Relaxed structures: MgZrRuIn

Films of MgZrRuIn with (110) faces were cut to different thicknesses. Each has the bulk's composition, and bare surfaces. The in-plane lattice was held at the bulk's, and all atoms relaxed.

The (110) surface of MgZrRuIn (P4mm), 4.6 Å film, relaxed in PBEsol (VASP):
8
Lattice="7.0077 0 0 0 4.6267 0 0 0 15.3133" pbc="T T F"
Mg 5.434 0 6.379
Zr 1.437 0 6.481
In 3.493 2.313 6.452
Ru 0.147 2.313 6.747
Ru 0.147 0 8.566
Zr 1.437 2.313 8.832
In 3.493 0 8.861
Mg 5.434 2.313 8.934

The (110) surface of MgZrRuIn (P4mm), 6.9 Å film, relaxed in PBEsol (VASP):
12
Lattice="7.0077 0 0 0 4.6267 0 0 0 17.6267" pbc="T T F"
In 3.477 2.313 6.297
Mg 5.425 0 6.379
Zr 1.406 0 6.529
Ru 0.124 2.313 6.699
Ru 0.084 0 8.813
In 3.59 0 8.813
Zr 1.526 2.313 8.813
Mg 5.471 2.313 8.813
Ru 0.124 2.313 10.928
Zr 1.406 0 11.098
Mg 5.425 0 11.247
In 3.477 2.313 11.329

The (110) surface of MgZrRuIn (P4mm), 9.3 Å film, relaxed in PBEsol (VASP):
16
Lattice="7.0077 0 0 0 4.6267 0 0 0 19.94" pbc="T T F"
Mg 5.447 0 6.358
In 3.523 2.313 6.402
Zr 1.385 0 6.48
Ru 0.069 2.313 6.707
In 3.56 0 8.713
Ru 0.091 0 8.776
Zr 1.476 2.313 8.785
Mg 5.471 2.313 8.867
Mg 5.471 0 11.073
Zr 1.476 0 11.155
Ru 0.091 2.313 11.164
In 3.56 2.313 11.227
Ru 0.069 0 13.233
In 3.523 0 13.538
Zr 1.385 2.313 13.46
Mg 5.447 2.313 13.582

The (110) surface of MgZrRuIn (P4mm), 11.6 Å film, relaxed in PBEsol (VASP):
20
Lattice="7.0077 0 0 0 4.6267 0 0 0 22.2533" pbc="T T F"
Mg 5.433 0 6.402
In 3.528 2.313 6.408
Zr 1.392 0 6.504
Ru 0.054 2.313 6.689
Ru 0.069 0 8.787
In 3.576 0 8.779
Zr 1.475 2.313 8.763
Mg 5.485 2.313 8.864
Zr 1.458 0 11.127
Mg 5.479 0 11.127
Ru 0.088 2.313 11.127
In 3.512 2.313 11.127
Mg 5.485 2.313 13.39
Ru 0.069 0 13.466
In 3.576 0 13.475
Zr 1.475 2.313 13.49
Ru 0.054 2.313 15.564
Zr 1.392 0 15.749
In 3.528 2.313 15.846
Mg 5.433 0 15.851
